Relaxed structures: MgLa2Al7

In MgLa2Al7, one Al atom in 28 (site 1 of 5) was replaced by Ga or Cd. All runs used one cell of 40 atoms, in which the atoms and the lattice relaxed.

MgLa2Al7 (P-4m2), relaxed in PBEsol (our DFT code):
{"group": "P-4m2", "cell": {"a": 4.322, "c": 11.422}, "sites": [["Al", "1b", 0.5, 0.5, 0], ["Al", "1c", 0.5, 0.5, 0.5], ["Al", "1d", 0, 0, 0.5], ["Al", "2g", 0, 0.5, 0.6349], ["Al", "2g", 0, 0.5, 0.8567], ["La", "2g", 0, 0.5, 0.2581], ["Mg", "1a", 0, 0, 0]]}

MgLa2Al7 (P-4m2), relaxed in SOGGA (VASP):
{"group": "P-4m2", "cell": {"a": 4.303, "c": 11.437}, "sites": [["Al", "1b", 0.5, 0.5, 0], ["Al", "1c", 0.5, 0.5, 0.5], ["Al", "1d", 0, 0, 0.5], ["Al", "2g", 0, 0.5, 0.6353], ["Al", "2g", 0, 0.5, 0.8563], ["La", "2g", 0, 0.5, 0.2584], ["Mg", "1a", 0, 0, 0]]}

MgLa2Al7 (P-4m2), relaxed in r2SCAN+SOC (our DFT code):
{"group": "P-4m2", "cell": {"a": 4.384, "c": 11.353}, "sites": [["Al", "1b", 0.5, 0.5, 0], ["Al", "1c", 0.5, 0.5, 0.5], ["Al", "1d", 0, 0, 0.5], ["Al", "2g", 0, 0.5, 0.6329], ["Al", "2g", 0, 0.5, 0.8576], ["La", "2g", 0, 0.5, 0.2582], ["Mg", "1a", 0, 0, 0]]}

MgLa2Al7 (P-4m2), relaxed in HSE06 (our DFT code):
{"group": "P-4m2", "cell": {"a": 4.374, "c": 11.37}, "sites": [["Al", "1b", 0.5, 0.5, 0], ["Al", "1c", 0.5, 0.5, 0.5], ["Al", "1d", 0, 0, 0.5], ["Al", "2g", 0, 0.5, 0.6338], ["Al", "2g", 0, 0.5, 0.8575], ["La", "2g", 0, 0.5, 0.2578], ["Mg", "1a", 0, 0, 0]]}

MgLa2Al7 (P-4m2), relaxed in HSE12s (our DFT code):
{"group": "P-4m2", "cell": {"a": 4.371, "c": 11.4}, "sites": [["Al", "1b", 0.5, 0.5, 0], ["Al", "1c", 0.5, 0.5, 0.5], ["Al", "1d", 0, 0, 0.5], ["Al", "2g", 0, 0.5, 0.6339], ["Al", "2g", 0, 0.5, 0.8574], ["La", "2g", 0, 0.5, 0.2578], ["Mg", "1a", 0, 0, 0]]}

Ga substituting for Al (site 1 of 5) in MgLa2Al7 (P-4m2), 1 in 28, relaxed in r2SCAN (our DFT code):
{"group": "I-4m2", "cell": {"a": 8.767, "c": 22.662}, "sites": [["Al", "2b", 0, 0, 0.5], ["Al", "2c", 0, 0.5, 0.25], ["Al", "2d", 0, 0.5, 0.75], ["Al", "4e", 0, 0, 0.25], ["Al", "4f", 0, 0.5, 0.0002], ["Al", "8h", 0.2496, 0.2504, 0.25], ["Al", "8i", 0, 0.2489, 0.0707], ["Al", "8i", 0, 0.25, 0.1833], ["Al", "8i", 0, 0.25, 0.6837], ["Al", "8i", 0, 0.2505, 0.5711], ["Ga", "2a", 0, 0, 0], ["La", "8i", 0, 0.2503, 0.3712], ["La", "8i", 0, 0.2504, 0.8708], ["Mg", "8g", 0.2495, 0.2495, 0.5]]}

Ga substituting for Al (site 1 of 5) in MgLa2Al7 (P-4m2), 1 in 28, relaxed in PBEsol (our DFT code):
{"group": "I-4m2", "cell": {"a": 8.639, "c": 22.815}, "sites": [["Al", "2b", 0, 0, 0.5], ["Al", "2c", 0, 0.5, 0.25], ["Al", "2d", 0, 0.5, 0.75], ["Al", "4e", 0, 0, 0.25], ["Al", "4f", 0, 0.5, 0.0002], ["Al", "8h", 0.2497, 0.2503, 0.25], ["Al", "8i", 0, 0.2485, 0.0713], ["Al", "8i", 0, 0.25, 0.6826], ["Al", "8i", 0, 0.25, 0.1823], ["Al", "8i", 0, 0.2505, 0.5716], ["Ga", "2a", 0, 0, 0], ["La", "8i", 0, 0.2502, 0.3712], ["La", "8i", 0, 0.2503, 0.8708], ["Mg", "8g", 0.2499, 0.2499, 0.5]]}

Ga substituting for Al (site 1 of 5) in MgLa2Al7 (P-4m2), 1 in 28, relaxed in SOGGA (VASP):
{"group": "I-4m2", "cell": {"a": 8.6, "c": 22.851}, "sites": [["Al", "2b", 0, 0, 0.5], ["Al", "2c", 0, 0.5, 0.25], ["Al", "2d", 0, 0.5, 0.75], ["Al", "4e", 0, 0, 0.25], ["Al", "4f", 0, 0.5, 0.0003], ["Al", "8h", 0.2497, 0.2503, 0.25], ["Al", "8i", 0, 0.2482, 0.0715], ["Al", "8i", 0, 0.25, 0.6824], ["Al", "8i", 0, 0.25, 0.182], ["Al", "8i", 0, 0.2505, 0.5718], ["Ga", "2a", 0, 0, 0], ["La", "8i", 0, 0.2502, 0.3712], ["La", "8i", 0, 0.2504, 0.8707], ["Mg", "8g", 0.2499, 0.2499, 0.5]]}

Ga substituting for Al (site 1 of 5) in MgLa2Al7 (P-4m2), 1 in 28, relaxed in r2SCAN+SOC (our DFT code):
{"group": "I-4m2", "cell": {"a": 8.764, "c": 22.675}, "sites": [["Al", "2b", 0, 0, 0.5], ["Al", "2c", 0, 0.5, 0.25], ["Al", "2d", 0, 0.5, 0.75], ["Al", "4e", 0, 0, 0.25], ["Al", "4f", 0, 0.5, 0.0002], ["Al", "8h", 0.2496, 0.2504, 0.25], ["Al", "8i", 0, 0.2489, 0.0708], ["Al", "8i", 0, 0.25, 0.1832], ["Al", "8i", 0, 0.25, 0.6837], ["Al", "8i", 0, 0.2505, 0.5712], ["Ga", "2a", 0, 0, 0], ["La", "8i", 0, 0.2503, 0.3712], ["La", "8i", 0, 0.2504, 0.8708], ["Mg", "8g", 0.2495, 0.2495, 0.5]]}

Ga substituting for Al (site 1 of 5) in MgLa2Al7 (P-4m2), 1 in 28, relaxed in HSE06 (our DFT code):
{"group": "I-4m2", "cell": {"a": 8.747, "c": 22.706}, "sites": [["Al", "2b", 0, 0, 0.5], ["Al", "2c", 0, 0.5, 0.25], ["Al", "2d", 0, 0.5, 0.75], ["Al", "4e", 0, 0, 0.2501], ["Al", "4f", 0, 0.5, 0.0002], ["Al", "8h", 0.2497, 0.2503, 0.25], ["Al", "8i", 0, 0.2494, 0.071], ["Al", "8i", 0, 0.25, 0.1829], ["Al", "8i", 0, 0.2501, 0.6832], ["Al", "8i", 0, 0.2504, 0.5712], ["Ga", "2a", 0, 0, 0], ["La", "8i", 0, 0.2502, 0.3713], ["La", "8i", 0, 0.2502, 0.871], ["Mg", "8g", 0.2497, 0.2497, 0.5]]}

Ga substituting for Al (site 1 of 5) in MgLa2Al7 (P-4m2), 1 in 28, relaxed in HSE12s (our DFT code):
{"group": "I-4m2", "cell": {"a": 8.74, "c": 22.771}, "sites": [["Al", "2b", 0, 0, 0.5], ["Al", "2c", 0, 0.5, 0.25], ["Al", "2d", 0, 0.5, 0.75], ["Al", "4e", 0, 0, 0.25], ["Al", "4f", 0, 0.5, 0.0001], ["Al", "8h", 0.2497, 0.2503, 0.25], ["Al", "8i", 0, 0.2495, 0.071], ["Al", "8i", 0, 0.25, 0.1829], ["Al", "8i", 0, 0.2501, 0.6831], ["Al", "8i", 0, 0.2504, 0.5713], ["Ga", "2a", 0, 0, 0], ["La", "8i", 0, 0.2502, 0.3713], ["La", "8i", 0, 0.2502, 0.871], ["Mg", "8g", 0.2497, 0.2497, 0.5]]}

Cd substituting for Al (site 1 of 5) in MgLa2Al7 (P-4m2), 1 in 28, relaxed in r2SCAN (our DFT code):
{"group": "I-4m2", "cell": {"a": 8.796, "c": 22.677}, "sites": [["Al", "2b", 0, 0, 0.5], ["Al", "2c", 0, 0.5, 0.25], ["Al", "2d", 0, 0.5, 0.75], ["Al", "4e", 0, 0, 0.2502], ["Al", "4f", 0, 0.5, 0.0008], ["Al", "8h", 0.2494, 0.2506, 0.75], ["Al", "8i", 0, 0.2501, 0.1842], ["Al", "8i", 0, 0.2504, 0.6836], ["Al", "8i", 0, 0.2507, 0.5709], ["Al", "8i", 0, 0.2531, 0.0724], ["Cd", "2a", 0, 0, 0], ["La", "8i", 0, 0.2499, 0.3704], ["La", "8i", 0, 0.2503, 0.8701], ["Mg", "8g", 0.2493, 0.2493, 0]]}

Cd substituting for Al (site 1 of 5) in MgLa2Al7 (P-4m2), 1 in 28, relaxed in PBEsol (our DFT code):
{"group": "I-4m2", "cell": {"a": 8.672, "c": 22.79}, "sites": [["Al", "2b", 0, 0, 0.5], ["Al", "2c", 0, 0.5, 0.25], ["Al", "2d", 0, 0.5, 0.75], ["Al", "4e", 0, 0, 0.2503], ["Al", "4f", 0, 0.5, 0.0008], ["Al", "8h", 0.2495, 0.2505, 0.75], ["Al", "8i", 0, 0.25, 0.1832], ["Al", "8i", 0, 0.2503, 0.6826], ["Al", "8i", 0, 0.2508, 0.5714], ["Al", "8i", 0, 0.2524, 0.0727], ["Cd", "2a", 0, 0, 0], ["La", "8i", 0, 0.2498, 0.3707], ["La", "8i", 0, 0.2505, 0.8701], ["Mg", "8g", 0.2493, 0.2493, 0]]}

Cd substituting for Al (site 1 of 5) in MgLa2Al7 (P-4m2), 1 in 28, relaxed in SOGGA (VASP):
{"group": "I-4m2", "cell": {"a": 8.631, "c": 22.826}, "sites": [["Al", "2b", 0, 0, 0.5], ["Al", "2c", 0, 0.5, 0.25], ["Al", "2d", 0, 0.5, 0.75], ["Al", "4e", 0, 0, 0.2502], ["Al", "4f", 0, 0.5, 0.0007], ["Al", "8h", 0.2496, 0.2504, 0.75], ["Al", "8i", 0, 0.2501, 0.1829], ["Al", "8i", 0, 0.2503, 0.6824], ["Al", "8i", 0, 0.2508, 0.5716], ["Al", "8i", 0, 0.2523, 0.0728], ["Cd", "2a", 0, 0, 0], ["La", "8i", 0, 0.2498, 0.3705], ["La", "8i", 0, 0.2505, 0.87], ["Mg", "8g", 0.2495, 0.2495, 0]]}

Cd substituting for Al (site 1 of 5) in MgLa2Al7 (P-4m2), 1 in 28, relaxed in r2SCAN+SOC (our DFT code):
{"group": "I-4m2", "cell": {"a": 8.792, "c": 22.688}, "sites": [["Al", "2b", 0, 0, 0.5], ["Al", "2c", 0, 0.5, 0.25], ["Al", "2d", 0, 0.5, 0.75], ["Al", "4e", 0, 0, 0.2501], ["Al", "4f", 0, 0.5, 0.0008], ["Al", "8h", 0.2494, 0.2506, 0.75], ["Al", "8i", 0, 0.2501, 0.1842], ["Al", "8i", 0, 0.2503, 0.6836], ["Al", "8i", 0, 0.2507, 0.571], ["Al", "8i", 0, 0.2531, 0.0724], ["Cd", "2a", 0, 0, 0], ["La", "8i", 0, 0.2499, 0.3704], ["La", "8i", 0, 0.2503, 0.8701], ["Mg", "8g", 0.2493, 0.2493, 0]]}

Cd substituting for Al (site 1 of 5) in MgLa2Al7 (P-4m2), 1 in 28, relaxed in HSE06 (our DFT code):
{"group": "I-4m2", "cell": {"a": 8.774, "c": 22.725}, "sites": [["Al", "2b", 0, 0, 0.5], ["Al", "2c", 0, 0.5, 0.25], ["Al", "2d", 0, 0.5, 0.75], ["Al", "4e", 0, 0, 0.2502], ["Al", "4f", 0, 0.5, 0.0009], ["Al", "8h", 0.2494, 0.2506, 0.75], ["Al", "8i", 0, 0.2501, 0.1838], ["Al", "8i", 0, 0.2504, 0.6832], ["Al", "8i", 0, 0.2508, 0.5711], ["Al", "8i", 0, 0.2534, 0.0726], ["Cd", "2a", 0, 0, 0], ["La", "8i", 0, 0.25, 0.3706], ["La", "8i", 0, 0.2503, 0.8702], ["Mg", "8g", 0.2493, 0.2493, 0]]}

Cd substituting for Al (site 1 of 5) in MgLa2Al7 (P-4m2), 1 in 28, relaxed in HSE12s (our DFT code):
{"group": "I-4m2", "cell": {"a": 8.77, "c": 22.778}, "sites": [["Al", "2b", 0, 0, 0.5], ["Al", "2c", 0, 0.5, 0.25], ["Al", "2d", 0, 0.5, 0.75], ["Al", "4e", 0, 0, 0.2501], ["Al", "4f", 0, 0.5, 0.0008], ["Al", "8h", 0.2494, 0.2506, 0.75], ["Al", "8i", 0, 0.2502, 0.1838], ["Al", "8i", 0, 0.2504, 0.6831], ["Al", "8i", 0, 0.2508, 0.5711], ["Al", "8i", 0, 0.2538, 0.0727], ["Cd", "2a", 0, 0, 0], ["La", "8i", 0, 0.2499, 0.3706], ["La", "8i", 0, 0.2503, 0.8702], ["Mg", "8g", 0.2494, 0.2494, 0]]}
